Crystal record: Zr2WVO8 (Cmmm)

This crystal was built from Hf2WVO8 (Cmmm; itself made from VO2 by substitution) by replacing Hf by Zr.

Method
We optimised the atoms and lattice with plane-wave r2SCAN in our DFT code, keeping the symmetry. For comparison we relaxed it with PBEsol (our DFT code) and the machine-learned potential SevenNet-l3i5.

Computing times, on virtual CPUs of a shared Intel Xeon (Granite Rapids) server
Method | k-points | One run
r2SCAN (our DFT code) | 7×7×6 | 2.4 min on 4 CPUs
r2SCAN (VASP) | 7×7×6 | not given
PBEsol (our DFT code) | 7×7×6 | 3.4 min on 2 CPUs
r2SCAN+rVV10 (our DFT code) | 7×7×6 | 1.8 min on 4 CPUs
HSE06 (VASP) | 4×4×3 | not given
SevenNet-l3i5 | n/a | under 1 s on 1 CPU
One run is the wall time to compute the 12-atom cell from scratch, at fixed geometry with those k-points, plus any analysis of its bands, orbitals and charges, which differs between methods.

r2SCAN tends to overstate a metal's moments. r2SCAN often misses the gap of magnetic compounds like this one. The density of states is a broadened average over interpolated bands, and can be 20% or more from the value at the Fermi level itself. Bulk Zr2WVO8 was computed with parallel spins. At its relaxed geometry under PBEsol, the lower of two antiparallel starts ends within 15 meV per magnetic atom, so the true order is left open.

Structure
data_Zr2WVO8
_symmetry_space_group_name_H-M 'Cmmm'
_symmetry_Int_Tables_number 65
_cell_length_a 6.721
_cell_length_b 6.797
_cell_length_c 6.327
_cell_angle_alpha 90
_cell_angle_beta 90
_cell_angle_gamma 90
loop_
_atom_site_label
_atom_site_fract_x
_atom_site_fract_y
_atom_site_fract_z
O1 0.2926 0 0
O2 0 0.1888 0.2265
O3 0.3028 0 0.5
V1 0 0 0.5
Zr1 0 0.5 0.2558
W1 0 0 0

Stability
At 0 K, PBEsol finds no imaginary vibration at the zone centre, though SevenNet-l3i5 finds it unstable, with imaginary vibration at the zone centre (down to 100i cm⁻¹).

Properties
Property | Method and value
Formation energy (eV/atom) | r2SCAN gives −2.995, PBEsol gives −2.747
Spin moment per atom (μB) | r2SCAN gives 0.25, PBEsol gives 0.25
Volume per atom (Å³) | r2SCAN gives 12.04, PBEsol gives 11.82, SevenNet-l3i5 gives 12.44
Density of states within 0.4 eV of E_F (states/eV per atom) | r2SCAN gives 0.29, PBEsol gives 0.49

It has no band gap in r2SCAN, and the states at the Fermi level are mainly V d and W d.